Trigonal Ba3SrSn2O6 from first principles

The starting structure is a calculated one from the Alexandria database (agm004663841).

How was it computed?
Our DFT code relaxed the cell in HSE06, with our DFT code's soft PAW datasets, plane waves to 420 eV, Gaussian smearing of 0.02 eV. That geometry also served for the hybrid DD-RSH-CAM+SOC (our DFT code). A copy was also relaxed with r2SCAN (our DFT code).

Computing times, on virtual CPUs of a shared AMD EPYC server
Method | k-points | One run
HSE06 (our DFT code) | 5×5×4 | 46 s on 4 CPUs
HSE06 (VASP) | 3×3×2 | not given
r2SCAN (our DFT code) | 5×5×4 | 41 s on 1 CPU
r2SCAN+rVV10 (our DFT code) | 5×5×4 | 26 s on 4 CPUs
DD-RSH-CAM+SOC (our DFT code) | 3×3×2 | 4.8 min on 2 CPUs
One run is the wall time to compute the 12-atom cell from scratch, at fixed geometry with those k-points, plus any analysis of its bands, orbitals and charges, which differs between methods. One run of DD-RSH-CAM+SOC (our DFT code) leaves out the run for its permittivity. Semilocal runs correct the energies, forces and stresses of HSE06 (VASP) for a coarse k-mesh, and a single run's time leaves them out.

A machine-learned potential finds that this structure, once disturbed, distorts and gains at least 26 meV per atom. DD-RSH-CAM is a range-separated dielectric-dependent hybrid on PBE, with full exact exchange at short range and a share 1/ε∞ at long range. Its range is here the published mean, and isn't fitted. By the cell's electronic permittivity in r2SCAN, 1/ε∞ is 22.8%.

What does the calculation predict?
Property | HSE06 | r2SCAN | DD-RSH-CAM+SOC
Band gap (eV) | 2.69 | 2.28 | 3.35
Formation energy (eV/atom) | −2.279 | −2.474 | n/a
Volume per atom (Å³) | 20.03 | 20.05 | n/a
Harmonic-mean electron mass (m_e) | n/a | 0.592 | n/a
Harmonic-mean hole mass (m_e) | n/a | 0.87 | n/a

In HSE06 the gap is indirect; the valence edge is mainly O p, Sn p and Sn s.

What is known of its stability?
At 0 K, PBEsol in our DFT code finds it unstable, with imaginary vibration at the zone centre (down to 128i cm⁻¹).

Where are the atoms?
The crystal is trigonal (P-3m1). Its primitive cell in POSCAR format:
Ba3SrSn2O6
1.0
6.2645 0 0
-3.1322 5.4252 0
0 0 7.0726
O Sr Sn Ba
6 1 2 3
Direct
0.1773 0.8227 0.7045
0.8227 0.1773 0.2955
0.1773 0.3547 0.7045
0.8227 0.6453 0.2955
0.6453 0.8227 0.7045
0.3547 0.1773 0.2955
0 0 0.5
0.3333 0.6667 0.8606
0.6667 0.3333 0.1394
0 0 0
0.3333 0.6667 0.3828
0.6667 0.3333 0.6172

Sr has 6 O at 2.41 Å; Sn has 3 O at 2.02 Å.